Relaxed structures: NbMoS4

In strained NbMoS4, one Nb atom in 4 was replaced by Sb, Ta or W. All runs used one cell of 24 atoms, in which the atoms and the lattice normal to the strained plane relaxed.

NbMoS4 (P-6m2), under +3% of biaxial strain in the (0001) plane, relaxed in PBE+D3(BJ):
{"group": "P-6m2", "cell": {"a": 3.323, "c": 11.886}, "sites": [["Mo", "1f", "2/3", "1/3", 0.5], ["Nb", "1c", "1/3", "2/3", 0], ["S", "2h", "1/3", "2/3", 0.3731], ["S", "2i", "2/3", "1/3", 0.1312]]}

Sb substituting for Nb in NbMoS4 (P-6m2), under +3% of biaxial strain in the (0001) plane, 1 in 4, relaxed in PBE+D3(BJ):
{"group": "P-6m2", "cell": {"a": 6.645, "c": 11.914}, "sites": [["Mo", "1d", "1/3", "2/3", 0.5], ["Mo", "3k", 0.3334, 0.1667, 0.5], ["Nb", "3j", 0.5045, 0.009, 0], ["S", "2g", 0, 0, 0.3732], ["S", "2h", "1/3", "2/3", 0.1284], ["S", "6n", 0.0004, 0.5002, 0.3734], ["S", "6n", 0.3549, 0.1775, 0.1365], ["Sb", "1a", 0, 0, 0]]}

Ta substituting for Nb in NbMoS4 (P-6m2), under +3% of biaxial strain in the (0001) plane, 1 in 4, relaxed in PBE+D3(BJ):
{"group": "P-6m2", "cell": {"a": 6.645, "c": 11.906}, "sites": [["Mo", "1d", "1/3", "2/3", 0.5], ["Mo", "3k", 0.3332, 0.1666, 0.5], ["Nb", "3j", 0.0083, 0.5042, 0], ["S", "2g", 0, 0, 0.3731], ["S", "2h", "1/3", "2/3", 0.1339], ["S", "6n", 0.3342, 0.1671, 0.1298], ["S", "6n", 0.5, 0, 0.3733], ["Ta", "1a", 0, 0, 0]]}

W substituting for Nb in NbMoS4 (P-6m2), under +3% of biaxial strain in the (0001) plane, 1 in 4, relaxed in PBE+D3(BJ):
{"group": "P-6m2", "cell": {"a": 6.645, "c": 11.86}, "sites": [["Mo", "1d", "1/3", "2/3", 0.5], ["Mo", "3k", 0.3333, 0.1666, 0.5], ["Nb", "3j", 0.0075, 0.5037, 0], ["S", "2g", 0, 0, 0.3727], ["S", "2h", "1/3", "2/3", 0.1336], ["S", "6n", 0.3283, 0.1641, 0.129], ["S", "6n", 0.5, 0.0001, 0.3728], ["W", "1a", 0, 0, 0]]}
